Relaxed structures: HfRuCo2B

In HfRuCo2B, one B atom in 6 was replaced by C or Al. All runs used one cell of 30 atoms, in which the atoms and the lattice relaxed.

HfRuCo2B (P2/m), spin-polarized, relaxed in PBEsol:
{"group": "P2/m", "cell": {"a": 3.848, "b": 3.848, "c": 4.041, "beta": 90.01}, "sites": [["B", "1h", 0.5, 0.5, 0.5], ["Co", "1f", 0, 0.5, 0.5], ["Co", "1g", 0.5, 0, 0.5], ["Hf", "1a", 0, 0, 0], ["Ru", "1e", 0.5, 0.5, 0]]}

C substituting for B in HfRuCo2B (P2/m), 1 in 6, spin-polarized, relaxed in PBEsol:
{"group": "C2/m", "cell": {"a": 11.146, "b": 7.682, "c": 8.941, "beta": 110.99}, "sites": [["B", "2a", 0, 0, 0], ["B", "4i", 0.1664, 0.5, 0.6673], ["B", "4i", 0.1682, 0, 0.6682], ["C", "2b", 0, 0.5, 0], ["Co", "2c", 0, 0, 0.5], ["Co", "2d", 0, 0.5, 0.5], ["Co", "4g", 0, 0.2554, 0], ["Co", "4i", 0.1624, 0.5, 0.1624], ["Co", "4i", 0.1667, 0, 0.1664], ["Co", "8j", 0.1669, 0.25, 0.6678], ["Hf", "4e", 0.25, 0.25, 0], ["Hf", "8j", 0.0835, 0.2477, 0.3358], ["Ru", "4i", 0.0817, 0.5, 0.8352], ["Ru", "4i", 0.0837, 0, 0.834], ["Ru", "4i", 0.2489, 0.5, 0.4991]]}

Al substituting for B in HfRuCo2B (P2/m), 1 in 6, spin-polarized, relaxed in PBEsol:
{"group": "C2/m", "cell": {"a": 11.311, "b": 7.792, "c": 9.068, "beta": 111.06}, "sites": [["Al", "2b", 0, 0.5, 0], ["B", "2a", 0, 0, 0], ["B", "4i", 0.1582, 0, 0.6621], ["B", "4i", 0.1707, 0.5, 0.6578], ["Co", "2c", 0, 0, 0.5], ["Co", "2d", 0, 0.5, 0.5], ["Co", "4g", 0, 0.2311, 0], ["Co", "4i", 0.1659, 0, 0.1689], ["Co", "4i", 0.1829, 0.5, 0.1815], ["Co", "8j", 0.1665, 0.2499, 0.6633], ["Hf", "4e", 0.25, 0.25, 0], ["Hf", "8j", 0.0831, 0.2529, 0.332], ["Ru", "4i", 0.0817, 0, 0.8324], ["Ru", "4i", 0.0919, 0.5, 0.8196], ["Ru", "4i", 0.2459, 0, 0.5015]]}
